Relaxed structures: Ca2NiO4

In Ca2NiO4, the spins of the Ni atoms were started parallel, alternating in sign from one plane of Ni to the next, or absent. Indices refer to the conventional cell of the ordered crystal (I4/mmm). The atoms, the lattice and the sizes of the moments relaxed in each state.

Ca2NiO4 (I4/mmm), spins ferromagnetic, unstable to distortion according to a learned potential, relaxed in r2SCAN (VASP):
{"group": "I4/mmm", "cell": {"a": 3.691, "c": 11.692}, "sites": [["Ca", "4e", 0, 0, 0.3582], ["Ni", "2a", 0, 0, 0], ["O", "4c", 0, 0.5, 0], ["O", "4e", 0, 0, 0.162]]}

Ca2NiO4 (I4/mmm), spins ferromagnetic, unstable to distortion according to a learned potential, relaxed in PBEsol (VASP):
{"group": "I4/mmm", "cell": {"a": 3.681, "c": 11.611}, "sites": [["Ca", "4e", 0, 0, 0.3579], ["Ni", "2a", 0, 0, 0], ["O", "4c", 0, 0.5, 0], ["O", "4e", 0, 0, 0.163]]}

Ca2NiO4 (I4/mmm), spins alternating (001) planes, relaxed in r2SCAN (VASP):
{"group": "I4/mmm", "cell": {"a": 3.692, "c": 11.689}, "sites": [["Ca", "4e", 0, 0, 0.3582], ["Ni", "2a", 0, 0, 0], ["O", "4c", 0, 0.5, 0], ["O", "4e", 0, 0, 0.1621]]}

Ca2NiO4 (I4/mmm), spins alternating (001) planes, relaxed in PBEsol (VASP):
{"group": "I4/mmm", "cell": {"a": 3.68, "c": 11.619}, "sites": [["Ca", "4e", 0, 0, 0.3578], ["Ni", "2a", 0, 0, 0], ["O", "4c", 0, 0.5, 0], ["O", "4e", 0, 0, 0.163]]}

Ca2NiO4 (I4/mmm), spins alternating (110) planes, relaxed in r2SCAN (VASP):
{"group": "I4/mmm", "cell": {"a": 3.687, "c": 11.692}, "sites": [["Ca", "4e", 0, 0, 0.3583], ["Ni", "2a", 0, 0, 0], ["O", "4c", 0, 0.5, 0], ["O", "4e", 0, 0, 0.1619]]}

Ca2NiO4 (started in I4/mmm), spins alternating (110) planes, relaxed in PBEsol (VASP):
{"group": "Fmmm", "cell": {"a": 5.203, "b": 5.213, "c": 11.603}, "sites": [["Ca", "8i", 0, 0, 0.3581], ["Ni", "4a", 0, 0, 0], ["O", "8e", 0.25, 0.25, 0], ["O", "8i", 0, 0, 0.163]]}

Ca2NiO4 (started in I4/mmm), spins alternating (101) planes, relaxed in r2SCAN (VASP):
{"group": "C2/m", "cell": {"a": 12.286, "b": 3.734, "c": 7.276, "beta": 107.23}, "sites": [["Ca", "4i", 0.1414, 0.5, 0.3225], ["Ca", "4i", 0.1448, 0.5, 0.8191], ["Ni", "2a", 0, 0, 0], ["Ni", "2c", 0, 0, 0.5], ["O", "2b", 0, 0.5, 0], ["O", "2d", 0, 0.5, 0.5], ["O", "4i", 0.0256, 0, 0.763], ["O", "4i", 0.1607, 0, 0.5597], ["O", "4i", 0.1612, 0, 0.1021]]}

Ca2NiO4 (started in I4/mmm), spins alternating (101) planes, relaxed in PBEsol (VASP):
{"group": "C2/m", "cell": {"a": 12.189, "b": 3.752, "c": 7.216, "beta": 107.23}, "sites": [["Ca", "4i", 0.1418, 0.5, 0.3233], ["Ca", "4i", 0.145, 0.5, 0.8183], ["Ni", "2a", 0, 0, 0], ["Ni", "2c", 0, 0, 0.5], ["O", "2b", 0, 0.5, 0], ["O", "2d", 0, 0.5, 0.5], ["O", "4i", 0.0301, 0, 0.7652], ["O", "4i", 0.1611, 0, 0.556], ["O", "4i", 0.1619, 0, 0.1066]]}

Ca2NiO4 (I4/mmm), no spin, relaxed in r2SCAN (VASP):
{"group": "I4/mmm", "cell": {"a": 3.688, "c": 11.691}, "sites": [["Ca", "4e", 0, 0, 0.3582], ["Ni", "2a", 0, 0, 0], ["O", "4c", 0, 0.5, 0], ["O", "4e", 0, 0, 0.1619]]}

Ca2NiO4 (I4/mmm), no spin, relaxed in PBEsol (VASP):
{"group": "I4/mmm", "cell": {"a": 3.683, "c": 11.601}, "sites": [["Ca", "4e", 0, 0, 0.3581], ["Ni", "2a", 0, 0, 0], ["O", "4c", 0, 0.5, 0], ["O", "4e", 0, 0, 0.163]]}
